Relaxed structures: CuGaO2

Biaxial strain was applied to CuGaO2 in the (0001) plane. Positive strain is tensile. The atoms and the rest of the lattice relaxed, so that the only stress is the imposed one.

CuGaO2 (P63/mmc), +1% biaxial strain in the (0001) plane, relaxed in PBEsol:
{"group": "P6_3/mmc", "cell": {"a": 3.0, "c": 11.357}, "sites": [["Cu", "2c", "1/3", "2/3", 0.25], ["Ga", "2a", 0, 0, 0], ["O", "4f", "1/3", "2/3", 0.0881]]}

CuGaO2 (P63/mmc), +2% biaxial strain in the (0001) plane, relaxed in PBEsol:
{"group": "P6_3/mmc", "cell": {"a": 3.03, "c": 11.307}, "sites": [["Cu", "2c", "1/3", "2/3", 0.25], ["Ga", "2a", 0, 0, 0], ["O", "4f", "1/3", "2/3", 0.0875]]}

CuGaO2 (P63/mmc), +3% biaxial strain in the (0001) plane, relaxed in PBEsol:
{"group": "P6_3/mmc", "cell": {"a": 3.06, "c": 11.258}, "sites": [["Cu", "2c", "1/3", "2/3", 0.25], ["Ga", "2a", 0, 0, 0], ["O", "4f", "1/3", "2/3", 0.0869]]}

CuGaO2 (P63/mmc), +3% biaxial strain in the (0001) plane, other dimensions held, relaxed in PBEsol:
{"group": "P6_3/mmc", "cell": {"a": 3.06, "c": 11.407}, "sites": [["Cu", "2c", "1/3", "2/3", 0.25], ["Ga", "2a", 0, 0, 0], ["O", "4f", "1/3", "2/3", 0.0874]]}
